Relaxed structures: Mo3MnGa2C2

One point defect at a time was put into Mo3MnGa2C2: Mo vacancy (site 1 of 3); N interstitial. The perfect cell has 32 atoms. Its lattice was held, and the atoms relaxed.

A neutral Mo vacancy (site 1 of 3) in Mo3MnGa2C2 (P3m1), 32-atom cell, spin-polarized, relaxed in r2SCAN:
{"group": "P3m1", "cell": {"a": 6.049, "c": 12.925}, "sites": [["C", "1b", "1/3", "2/3", 0.4203], ["C", "1b", "1/3", "2/3", 0.9125], ["C", "3d", 0.3325, 0.1663, 0.9107], ["C", "3d", 0.3335, 0.1668, 0.4213], ["Ga", "1a", 0, 0, 0.6762], ["Ga", "1c", "2/3", "1/3", 0.1624], ["Ga", "3d", 0.0012, 0.5006, 0.6774], ["Ga", "3d", 0.1626, 0.3251, 0.1619], ["Mn", "1c", "2/3", "1/3", 0.8324], ["Mn", "3d", 0.1604, 0.3208, 0.8369], ["Mo", "1a", 0, 0, 0.3271], ["Mo", "1c", "2/3", "1/3", 0.5151], ["Mo", "3d", 0.1667, 0.3333, 0.5133], ["Mo", "3d", 0.5015, 0.003, 0.3295], ["Mo", "3d", 0.5043, 0.0086, 0.9965]]}

A neutral Mo vacancy (site 1 of 3) in Mo3MnGa2C2 (P3m1), 32-atom cell, spin-polarized, relaxed in PBEsol:
{"group": "P3m1", "cell": {"a": 5.979, "c": 12.832}, "sites": [["C", "1b", "1/3", "2/3", 0.421], ["C", "1b", "1/3", "2/3", 0.9074], ["C", "3d", 0.3265, 0.1632, 0.9094], ["C", "3d", 0.3335, 0.1668, 0.4211], ["Ga", "1a", 0, 0, 0.6807], ["Ga", "1c", "2/3", "1/3", 0.1611], ["Ga", "3d", 0.1615, 0.3231, 0.1591], ["Ga", "3d", 0.5005, 0.0011, 0.6814], ["Mn", "1c", "2/3", "1/3", 0.8363], ["Mn", "3d", 0.161, 0.322, 0.8372], ["Mo", "1a", 0, 0, 0.3264], ["Mo", "1c", "2/3", "1/3", 0.515], ["Mo", "3d", 0.1667, 0.3333, 0.5147], ["Mo", "3d", 0.5007, 0.0013, 0.328], ["Mo", "3d", 0.504, 0.0081, 0.9961]]}

A neutral N interstitial in Mo3MnGa2C2 (P3m1), 32-atom cell, spin-polarized, relaxed in r2SCAN:
{"group": "P3m1", "cell": {"a": 6.049, "c": 12.925}, "sites": [["C", "1c", "2/3", "1/3", 0.4216], ["C", "1c", "2/3", "1/3", 0.9125], ["C", "3d", 0.1636, 0.3272, 0.4224], ["C", "3d", 0.1667, 0.3335, 0.9118], ["Ga", "1a", 0, 0, 0.1679], ["Ga", "1b", "1/3", "2/3", 0.677], ["Ga", "3d", 0.0045, 0.5022, 0.1686], ["Ga", "3d", 0.3679, 0.1839, 0.6785], ["Mn", "1a", 0, 0, 0.8335], ["Mn", "3d", 0.5003, 0.0007, 0.8362], ["Mo", "1a", 0, 0, 0.5131], ["Mo", "1b", "1/3", "2/3", 0.0033], ["Mo", "1b", "1/3", "2/3", 0.334], ["Mo", "3d", 0.0022, 0.5011, 0.5129], ["Mo", "3d", 0.3316, 0.1658, 0.0045], ["Mo", "3d", 0.3341, 0.167, 0.3294], ["N", "1a", 0, 0, 0.6754]]}

A neutral N interstitial in Mo3MnGa2C2 (P3m1), 32-atom cell, spin-polarized, relaxed in PBEsol:
{"group": "P3m1", "cell": {"a": 5.979, "c": 12.832}, "sites": [["C", "1c", "2/3", "1/3", 0.4224], ["C", "1c", "2/3", "1/3", 0.9069], ["C", "3d", 0.1636, 0.3273, 0.4239], ["C", "3d", 0.1649, 0.3299, 0.9045], ["Ga", "1a", 0, 0, 0.1656], ["Ga", "1b", "1/3", "2/3", 0.6823], ["Ga", "3d", 0.0031, 0.5015, 0.1657], ["Ga", "3d", 0.3726, 0.1863, 0.6834], ["Mn", "1a", 0, 0, 0.8331], ["Mn", "3d", 0.0009, 0.5005, 0.8385], ["Mo", "1a", 0, 0, 0.5192], ["Mo", "1b", "1/3", "2/3", 0.3332], ["Mo", "1b", "1/3", "2/3", 0.9999], ["Mo", "3d", 0.0021, 0.5011, 0.5147], ["Mo", "3d", 0.3315, 0.1658, 0.0017], ["Mo", "3d", 0.3327, 0.1663, 0.3298], ["N", "1a", 0, 0, 0.6817]]}
